Relaxed structures: Cs2Li4Br5Cl

Shear strain was applied to Cs2Li4Br5Cl between [100] and [001]. The strain is the decrease of the right angle between them, in hundredths of a radian. Indices refer to the conventional cell of the ordered crystal (I-42m). On the tetragonal axes of the simpler crystal in which Cl and Br aren't told apart, [001] is of the type <001> and [100] is of the type <110>. Only the atoms relaxed in the strained cells.

Cs2Li4Br5Cl (I-42m), relaxed in r2SCAN (our DFT code):
{"group": "I-42m", "cell": {"a": 5.987, "c": 19.529}, "sites": [["Br", "2b", 0, 0, 0.5], ["Br", "8h", 0, 0.5, 0.1405], ["Cl", "2a", 0, 0, 0], ["Cs", "4e", 0, 0, 0.252], ["Li", "8i", 0.24, 0.24, 0.935]]}

Cs2Li4Br5Cl (I-42m), relaxed in TM (VASP):
{"group": "I-42m", "cell": {"a": 5.914, "c": 19.17}, "sites": [["Br", "2b", 0, 0, 0.5], ["Br", "8h", 0, 0.5, 0.1403], ["Cl", "2a", 0, 0, 0], ["Cs", "4e", 0, 0, 0.2517], ["Li", "8i", 0.2401, 0.2401, 0.9348]]}

Cs2Li4Br5Cl (I-42m), +1.2% shear strain between [100] and [001], relaxed in r2SCAN (our DFT code):
{"group": "C2", "cell": {"a": 20.357, "b": 5.986, "c": 5.986, "beta": 106.41}, "sites": [["Br", "2a", 0, 0.2508, 0], ["Br", "4c", 0.1405, 0.7508, 0.1406], ["Br", "4c", 0.1405, 0.2507, 0.6406], ["Cl", "2b", 0, 0.7505, 0.5], ["Cs", "4c", 0.248, 0.2502, 0.2478], ["Li", "4c", 0.0649, 0.9888, 0.805], ["Li", "4c", 0.065, 0.5088, 0.3251]]}

Cs2Li4Br5Cl (I-42m), +1.2% shear strain between [100] and [001], relaxed in PBEsol (our DFT code):
{"group": "C2", "cell": {"a": 20.134, "b": 5.914, "c": 5.914, "beta": 106.39}, "sites": [["Br", "2a", 0, 0.2509, 0], ["Br", "4c", 0.1421, 0.7509, 0.1425], ["Br", "4c", 0.1421, 0.2508, 0.6425], ["Cl", "2b", 0, 0.7506, 0.5], ["Cs", "4c", 0.2479, 0.2503, 0.2477], ["Li", "4c", 0.0658, 0.9884, 0.8058], ["Li", "4c", 0.0659, 0.5089, 0.3264]]}

Cs2Li4Br5Cl (I-42m), +2.4% shear strain between [100] and [001], relaxed in r2SCAN (our DFT code):
{"group": "C2", "cell": {"a": 20.29, "b": 5.986, "c": 5.987, "beta": 105.78}, "sites": [["Br", "2a", 0, 0.2517, 0], ["Br", "4c", 0.1404, 0.7516, 0.1407], ["Br", "4c", 0.1404, 0.2514, 0.6407], ["Cl", "2b", 0, 0.7511, 0.5], ["Cs", "4c", 0.248, 0.2504, 0.2476], ["Li", "4c", 0.0649, 0.9876, 0.805], ["Li", "4c", 0.065, 0.5076, 0.3252]]}

Cs2Li4Br5Cl (I-42m), +2.4% shear strain between [100] and [001], relaxed in PBEsol (our DFT code):
{"group": "C2", "cell": {"a": 20.067, "b": 5.914, "c": 5.914, "beta": 105.76}, "sites": [["Br", "2a", 0, 0.2519, 0], ["Br", "4c", 0.142, 0.7518, 0.1428], ["Br", "4c", 0.1421, 0.2516, 0.643], ["Cl", "2b", 0, 0.7512, 0.5], ["Cs", "4c", 0.2479, 0.2507, 0.2475], ["Li", "4c", 0.0657, 0.987, 0.806], ["Li", "4c", 0.0659, 0.5075, 0.3267]]}

Cs2Li4Br5Cl (I-42m), +3.6% shear strain between [100] and [001], relaxed in r2SCAN (our DFT code):
{"group": "C2", "cell": {"a": 20.222, "b": 5.986, "c": 5.987, "beta": 105.15}, "sites": [["Br", "2a", 0, 0.2525, 0], ["Br", "4c", 0.1404, 0.7523, 0.1407], ["Br", "4c", 0.1404, 0.2521, 0.6408], ["Cl", "2b", 0, 0.7516, 0.5], ["Cs", "4c", 0.248, 0.2506, 0.2473], ["Li", "4c", 0.0648, 0.9864, 0.805], ["Li", "4c", 0.065, 0.5064, 0.3253]]}

Cs2Li4Br5Cl (I-42m), +3.6% shear strain between [100] and [001], relaxed in PBEsol (our DFT code):
{"group": "C2", "cell": {"a": 20.0, "b": 5.914, "c": 5.915, "beta": 105.13}, "sites": [["Br", "2a", 0, 0.2528, 0], ["Br", "4c", 0.142, 0.7526, 0.1431], ["Br", "4c", 0.142, 0.2523, 0.6434], ["Cl", "2b", 0, 0.7518, 0.5], ["Cs", "4c", 0.2479, 0.251, 0.2473], ["Li", "4c", 0.0657, 0.9856, 0.8062], ["Li", "4c", 0.0659, 0.5061, 0.327]]}
